Relaxed structures: In7Te10

Biaxial strain was applied to In7Te10 in the (0001) plane. Positive strain is tensile. The atoms and the rest of the lattice relaxed, so that the only stress is the imposed one.

In7Te10 (R32), -0.75% biaxial strain in the (0001) plane, relaxed in r2SCAN (VASP):
{"group": "R32", "cell": {"a": 15.153, "c": 19.275}, "sites": [["In", "6c", 0, 0, 0.0728], ["In", "18f", 0.0026, 0.583, 0.7491], ["In", "18f", 0.0815, 0.887, 0.2703], ["Te", "6c", 0, 0, 0.3345], ["Te", "9d", 0, 0.406, 0], ["Te", "9e", 0, 0.8327, 0.5], ["Te", "18f", 0.0298, 0.5637, 0.3956], ["Te", "18f", 0.0482, 0.1923, 0.1308]]}

In7Te10 (R32), -0.75% biaxial strain in the (0001) plane, relaxed in PBEsol (VASP):
{"group": "R32", "cell": {"a": 14.751, "c": 18.956}, "sites": [["In", "6c", 0, 0, 0.0731], ["In", "18f", 0.0006, 0.5779, 0.2513], ["In", "18f", 0.0858, 0.8905, 0.2697], ["Te", "6c", 0, 0, 0.3396], ["Te", "9d", 0, 0.3953, 0], ["Te", "9e", 0, 0.8416, 0.5], ["Te", "18f", 0.0295, 0.5629, 0.3992], ["Te", "18f", 0.0397, 0.1942, 0.13]]}

In7Te10 (R32), +0.75% biaxial strain in the (0001) plane, relaxed in r2SCAN (VASP):
{"group": "R32", "cell": {"a": 15.382, "c": 19.151}, "sites": [["In", "6c", 0, 0, 0.0732], ["In", "18f", 0.0057, 0.5864, 0.7497], ["In", "18f", 0.0785, 0.8852, 0.2721], ["Te", "6c", 0, 0, 0.3352], ["Te", "9d", 0, 0.4106, 0], ["Te", "9e", 0, 0.8282, 0.5], ["Te", "18f", 0.0299, 0.5635, 0.3951], ["Te", "18f", 0.0512, 0.1909, 0.1312]]}

In7Te10 (R32), +0.75% biaxial strain in the (0001) plane, relaxed in PBEsol (VASP):
{"group": "R32", "cell": {"a": 14.974, "c": 18.807}, "sites": [["In", "6c", 0, 0, 0.0735], ["In", "18f", 0.0025, 0.5806, 0.7494], ["In", "18f", 0.0828, 0.8887, 0.2716], ["Te", "6c", 0, 0, 0.3406], ["Te", "9d", 0, 0.4, 0], ["Te", "9e", 0, 0.8372, 0.5], ["Te", "18f", 0.0297, 0.5629, 0.3989], ["Te", "18f", 0.0424, 0.1928, 0.1305]]}

In7Te10 (R32), +1.5% biaxial strain in the (0001) plane, relaxed in r2SCAN (VASP):
{"group": "R32", "cell": {"a": 15.497, "c": 19.099}, "sites": [["In", "6c", 0, 0, 0.0734], ["In", "18f", 0.0072, 0.5881, 0.75], ["In", "18f", 0.0769, 0.8842, 0.273], ["Te", "6c", 0, 0, 0.3356], ["Te", "9d", 0, 0.4131, 0], ["Te", "9e", 0, 0.8259, 0.5], ["Te", "18f", 0.0299, 0.5633, 0.3948], ["Te", "18f", 0.0527, 0.1901, 0.1315]]}

In7Te10 (R32), +1.5% biaxial strain in the (0001) plane, relaxed in PBEsol (VASP):
{"group": "R32", "cell": {"a": 15.086, "c": 18.749}, "sites": [["In", "6c", 0, 0, 0.0737], ["In", "18f", 0.0043, 0.5825, 0.7498], ["In", "18f", 0.0809, 0.8876, 0.2726], ["Te", "6c", 0, 0, 0.3412], ["Te", "9d", 0, 0.4029, 0], ["Te", "9e", 0, 0.8347, 0.5], ["Te", "18f", 0.0296, 0.5624, 0.3985], ["Te", "18f", 0.0439, 0.1919, 0.1309]]}

In7Te10 (R32), +1.5% biaxial strain in the (0001) plane, other dimensions held, relaxed in r2SCAN (VASP):
{"group": "R32", "cell": {"a": 15.497, "c": 19.21}, "sites": [["In", "6c", 0, 0, 0.0732], ["In", "18f", 0.0068, 0.5882, 0.7499], ["In", "18f", 0.0769, 0.8841, 0.2726], ["Te", "6c", 0, 0, 0.3347], ["Te", "9d", 0, 0.4136, 0], ["Te", "9e", 0, 0.8257, 0.5], ["Te", "18f", 0.0298, 0.5633, 0.3942], ["Te", "18f", 0.0534, 0.1902, 0.1316]]}

In7Te10 (R32), +1.5% biaxial strain in the (0001) plane, other dimensions held, relaxed in PBEsol (VASP):
{"group": "R32", "cell": {"a": 15.086, "c": 18.88}, "sites": [["In", "6c", 0, 0, 0.0735], ["In", "18f", 0.0041, 0.5828, 0.7497], ["In", "18f", 0.0809, 0.8874, 0.2723], ["Te", "6c", 0, 0, 0.3404], ["Te", "9d", 0, 0.4033, 0], ["Te", "9e", 0, 0.8343, 0.5], ["Te", "18f", 0.0295, 0.5622, 0.3977], ["Te", "18f", 0.0447, 0.1919, 0.1312]]}
